Tetragonal W3MoS12 from first principles

W3MoS12 was built from W3MoO12 (P4mm; itself made from WO3 by substitution) by replacing O by S.

Method
PBEsol: plane-wave DFT (VASP), gave the structure
PET-MAD-S 1.6: machine-learned potential, relaxed for itself

Computing times, on virtual CPUs of a shared server
Method | k-points | One run
PBEsol (VASP) | 3×3×6 | 4.2 min on 2 CPUs
PET-MAD-S 1.6 | n/a | under 1 s on 1 CPU
One run is the wall time to compute the 16-atom cell from scratch, at fixed geometry with those k-points, plus any analysis of its bands, orbitals and charges, which differs between methods.

The cell's proportions changed by 24% as it relaxed. A machine-learned potential finds that this structure, once disturbed, distorts and gains at least 187 meV per atom. The formation energy's elemental references include the S8 molecule.

Structure
The crystal is tetragonal, P4mm (No. 99), with a = 8.925 Å, c = 5.802 Å. Its sites are S 1b (1/2, 1/2, 0.462), 2c (0, 1/2, 0.535), 4f (0.250, 1/2, 0.998), 4e (0, 0.250, 0.003), 1a (0, 0, 0.466); Mo 1b (1/2, 1/2, 0.099); W 2c (0, 1/2, 0.900), 1a (0, 0, 0.101). Mo has 5 S at 2.10 to 2.31 Å; W has 5 S at 2.12 to 2.31 Å.

Properties
Property | PBEsol | PET-MAD-S 1.6
Formation energy (eV/atom) | −0.043 | n/a
Volume per atom (Å³) | 28.89 | 28.20

It has no band gap in PBEsol. mBJ in the program VASP has no result, as it failed a test of convergence.

Stability
At 0 K, PET-MAD-S 1.6 finds it unstable, with imaginary vibration at the zone centre (down to 90i cm⁻¹).